Relaxed structures: BaF2

Films of BaF2 with (010) faces were cut to different thicknesses. Each has the bulk's composition, and bare surfaces. The in-plane lattice was held at the bulk's, and all atoms relaxed.

The (010) surface of BaF2 (Pnma), 4.1 Å film, relaxed in PBE (GPAW):
12
Lattice="8.0162 0 0 0 6.8109 0 0 0 15.0576" pbc="T T F"
F 0.817 0.801 6.256
F 3.191 4.207 6.256
F 5.326 0.41 6.709
F 6.698 3.815 6.709
Ba 3.138 1.731 6.961
Ba 0.87 5.137 6.961
Ba 7.146 1.674 8.096
Ba 4.878 5.08 8.096
F 1.318 2.996 8.348
F 2.69 6.401 8.348
F 4.825 2.604 8.802
F 7.199 6.01 8.802

The (010) surface of BaF2 (Pnma), 6.2 Å film, relaxed in PBE (GPAW):
18
Lattice="8.0162 0 0 0 6.8109 0 0 0 17.1153" pbc="T T F"
F 0.986 0.734 6.038
F 3.022 4.14 6.038
Ba 3.285 1.656 6.52
Ba 0.724 5.062 6.52
F 5.416 0.323 6.867
F 6.608 3.728 6.867
Ba 7.063 1.743 8.558
F 4.425 2.6 8.558
F 1.294 3.278 8.558
Ba 4.961 5.148 8.558
F 7.6 6.005 8.558
F 2.714 6.683 8.558
F 5.416 0.323 10.249
F 6.608 3.728 10.249
Ba 3.285 1.656 10.595
Ba 0.724 5.062 10.595
F 0.986 0.734 11.077
F 3.022 4.14 11.077

The (010) surface of BaF2 (Pnma), 8.2 Å film, relaxed in PBE (GPAW):
24
Lattice="8.0162 0 0 0 6.8109 0 0 0 19.1729" pbc="T T F"
F 0.786 0.765 6.207
F 3.222 4.171 6.207
Ba 3.164 1.643 6.706
Ba 0.844 5.048 6.706
F 5.334 0.287 6.8
F 6.691 3.692 6.8
Ba 7.153 1.598 8.294
Ba 4.872 5.004 8.294
F 1.42 3.056 8.363
F 2.588 6.461 8.363
F 4.589 2.399 8.683
F 7.435 5.804 8.683
F 0.581 1.006 10.49
F 3.427 4.412 10.49
F 5.428 0.35 10.81
F 6.597 3.755 10.81
Ba 3.145 1.807 10.879
Ba 0.863 5.212 10.879
F 1.326 3.119 12.373
F 2.683 6.524 12.373
Ba 7.172 1.763 12.467
Ba 4.852 5.168 12.467
F 4.794 2.64 12.966
F 7.23 6.046 12.966
